Crystal record: Sc2S2Te (I4/mmm)

Sc2S2Te was derived from Bi2O2Te (I4/mmm) by replacing O by S, then replacing Bi by Sb, then replacing Sb by Sc.

Method
We optimised the atoms and lattice with plane-wave r2SCAN in VASP, keeping the symmetry. We then ran the hybrid HSE06 (VASP) on the result. For comparison we relaxed it with PBEsol (VASP) and the machine-learned potential SevenNet-l3i5.

Computing times, on virtual CPUs of a shared Intel Xeon server
Method | k-points | One run
r2SCAN (VASP) | 9×9×9 | 3.9 min on 1 CPU
PBEsol (VASP) | 9×9×9 | 68 s on 1 CPU
r2SCAN+rVV10 (VASP) | 9×9×9 | 4.6 min on 1 CPU
r2SCAN-L (VASP) | 9×9×9 | 3.6 min on 1 CPU
HSE06 (VASP) | 5×5×5 | 4.7 min on 16 CPUs
SevenNet-l3i5 | n/a | under 1 s on 1 CPU
One run is the wall time to compute the 5-atom cell from scratch, at fixed geometry with those k-points, plus any analysis of its bands, orbitals and charges, which differs between methods.

A machine-learned potential finds that this structure, once disturbed, distorts and gains at least 341 meV per atom. Spin-orbit coupling is left out of the properties listed below, though the crystal holds Te. The formation energy's elemental references include the S8 molecule.

Structure
The crystal is tetragonal (I4/mmm). Its primitive cell in fractional coordinates:
a, b, c = 4.278, 4.278, 7.136 Å; α, β, γ = 72.56°, 72.56°, 90°
S 0.75 0.25 0.5
S 0.25 0.75 0.5
Te 0 0 0
Sc 0.6465 0.6465 0.7069
Sc 0.3535 0.3535 0.2931

Properties
Band gap (eV): r2SCAN gives 0.75, HSE06 gives 0.97, PBEsol gives 0.24
Formation energy (eV/atom): r2SCAN gives −1.555, PBEsol gives −1.386, SevenNet-l3i5 gives −1.374
Volume per atom (Å³): r2SCAN gives 23.65, PBEsol gives 22.45, SevenNet-l3i5 gives 23.11
Harmonic-mean hole mass (m_e): r2SCAN gives 0.42

In r2SCAN the gap is indirect; the valence edge is mainly Te p and S p; the conduction edge is mainly Sc d and Sc s.

Stability
At 0 K, SevenNet-l3i5 finds it unstable against strain.